Relaxed structures: Co2CuAl2

One point defect at a time was put into Co2CuAl2: Al vacancy; Cu vacancy. The perfect cell has 35 atoms. Its lattice was held, and the atoms relaxed.

Co2CuAl2 (R-3m), spin-polarized, relaxed in r2SCAN:
{"group": "R-3m", "cell": {"a": 2.672, "c": 30.584}, "sites": [["Al", "6c", 0, 0, 0.2055], ["Co", "6c", 0, 0, 0.3986], ["Cu", "3a", 0, 0, 0]]}

Co2CuAl2 (R-3m), spin-polarized, relaxed in PBEsol:
{"group": "R-3m", "cell": {"a": 2.653, "c": 30.13}, "sites": [["Al", "6c", 0, 0, 0.2062], ["Co", "6c", 0, 0, 0.3986], ["Cu", "3a", 0, 0, 0]]}

A neutral Al vacancy in Co2CuAl2 (R-3m), 35-atom cell, spin-polarized, relaxed in r2SCAN:
{"group": "R3", "cell": {"a": 7.068, "c": 30.584}, "sites": [["Al", "3a", 0, 0, 0.2048], ["Al", "9b", 0.0466, 0.8088, 0.8721], ["Al", "9b", 0.0536, 0.8082, 0.4616], ["Al", "9b", 0.1405, 0.4278, 0.2048], ["Al", "9b", 0.1427, 0.4206, 0.7947], ["Co", "3a", 0, 0, 0.3992], ["Co", "3a", 0, 0, 0.6004], ["Co", "9b", 0.0449, 0.8045, 0.0665], ["Co", "9b", 0.0491, 0.8104, 0.2679], ["Co", "9b", 0.1423, 0.4291, 0.6018], ["Co", "9b", 0.1479, 0.4336, 0.3976], ["Cu", "3a", 0, 0, 0.0011], ["Cu", "9b", 0.0476, 0.8091, 0.6662], ["Cu", "9b", 0.1452, 0.4288, 0.0003]]}

A neutral Al vacancy in Co2CuAl2 (R-3m), 35-atom cell, spin-polarized, relaxed in PBEsol:
{"group": "R3", "cell": {"a": 7.018, "c": 30.13}, "sites": [["Al", "3a", 0, 0, 0.2054], ["Al", "9b", 0.0466, 0.8089, 0.873], ["Al", "9b", 0.0568, 0.8088, 0.4608], ["Al", "9b", 0.141, 0.428, 0.2059], ["Al", "9b", 0.1422, 0.4204, 0.7935], ["Co", "3a", 0, 0, 0.3991], ["Co", "3a", 0, 0, 0.6006], ["Co", "9b", 0.047, 0.8033, 0.0659], ["Co", "9b", 0.0487, 0.8123, 0.2678], ["Co", "9b", 0.1427, 0.4313, 0.602], ["Co", "9b", 0.1532, 0.443, 0.3979], ["Cu", "3a", 0, 0, 0.0012], ["Cu", "9b", 0.047, 0.8059, 0.6659], ["Cu", "9b", 0.1408, 0.429, 0.0005]]}

A neutral Cu vacancy in Co2CuAl2 (R-3m), 35-atom cell, spin-polarized, relaxed in r2SCAN:
{"group": "R-3", "cell": {"a": 7.068, "c": 30.584}, "sites": [["Al", "6c", 0, 0, 0.2058], ["Al", "18f", 0.0467, 0.8087, 0.4606], ["Al", "18f", 0.0476, 0.8094, 0.8721], ["Co", "6c", 0, 0, 0.3979], ["Co", "18f", 0.0452, 0.807, 0.2684], ["Co", "18f", 0.0471, 0.8139, 0.0645], ["Cu", "18f", 0.0456, 0.8084, 0.6669]]}

A neutral Cu vacancy in Co2CuAl2 (R-3m), 35-atom cell, spin-polarized, relaxed in PBEsol:
{"group": "R-3", "cell": {"a": 7.018, "c": 30.13}, "sites": [["Al", "6c", 0, 0, 0.2071], ["Al", "18f", 0.0457, 0.8078, 0.4592], ["Al", "18f", 0.0475, 0.8089, 0.8722], ["Co", "6c", 0, 0, 0.3977], ["Co", "18f", 0.0433, 0.8036, 0.2682], ["Co", "18f", 0.0457, 0.8203, 0.064], ["Cu", "18f", 0.0456, 0.8079, 0.667]]}
